Relaxed structures: Ag2HgSiSeTe3

In Ag2HgSiSeTe3, every Hg atom was replaced by Mg or Zn. Each began in the structure of Ag2HgSiSeTe3, and the atoms and the lattice relaxed within its symmetry.

Ag2HgSiSeTe3 (Cm), relaxed in PBEsol (VASP):
{"group": "Cm", "cell": {"a": 8.758, "b": 8.76, "c": 7.427, "beta": 125.32}, "sites": [["Ag", "4b", 0.4925, 0.2317, 0.0211], ["Hg", "2a", 0.0392, 0, 0.5199], ["Se", "2a", 0.1318, 0.5, 0.284], ["Si", "2a", 0.0162, 0.5, 0.4927], ["Te", "2a", 0.1582, 0, 0.2381], ["Te", "4b", 0.1174, 0.2744, 0.7549]]}

Ag2MgSiSeTe3 (Cm), relaxed in r2SCAN (VASP):
{"group": "Cm", "cell": {"a": 8.66, "b": 8.769, "c": 7.557, "beta": 124.31}, "sites": [["Ag", "4b", 0.0103, 0.2633, 0.0219], ["Mg", "2a", 0.4914, 0.5, 0.4969], ["Se", "2a", 0.124, 0.5, 0.2859], ["Si", "2a", 0.0164, 0.5, 0.5047], ["Te", "2a", 0.1609, 0, 0.263], ["Te", "4b", 0.1259, 0.2687, 0.7462]]}

Ag2MgSiSeTe3 (Cm), relaxed in HSE06 (VASP):
{"group": "Cm", "cell": {"a": 8.649, "b": 8.771, "c": 7.583, "beta": 124.14}, "sites": [["Ag", "4b", 0.0116, 0.2626, 0.0218], ["Mg", "2a", 0.4907, 0.5, 0.4983], ["Se", "2a", 0.123, 0.5, 0.287], ["Si", "2a", 0.0153, 0.5, 0.5044], ["Te", "2a", 0.1619, 0, 0.266], ["Te", "4b", 0.1255, 0.2697, 0.7437]]}

Ag2ZnSiSeTe3 (Cm), relaxed in r2SCAN (VASP):
{"group": "Cm", "cell": {"a": 8.362, "b": 8.486, "c": 7.62, "beta": 122.83}, "sites": [["Ag", "4b", 0.0091, 0.2656, 0.021], ["Se", "2a", 0.1378, 0.5, 0.2927], ["Si", "2a", 0.0158, 0.5, 0.5024], ["Te", "2a", 0.1523, 0, 0.2681], ["Te", "4b", 0.1207, 0.2604, 0.7386], ["Zn", "2a", 0.4998, 0.5, 0.5043]]}

Ag2ZnSiSeTe3 (Cm), relaxed in HSE06 (VASP):
{"group": "Cm", "cell": {"a": 8.376, "b": 8.512, "c": 7.642, "beta": 122.75}, "sites": [["Ag", "4b", 0.0117, 0.2643, 0.0211], ["Se", "2a", 0.1345, 0.5, 0.2931], ["Si", "2a", 0.014, 0.5, 0.5025], ["Te", "2a", 0.1536, 0, 0.2708], ["Te", "4b", 0.1213, 0.2621, 0.7368], ["Zn", "2a", 0.4971, 0.5, 0.5046]]}
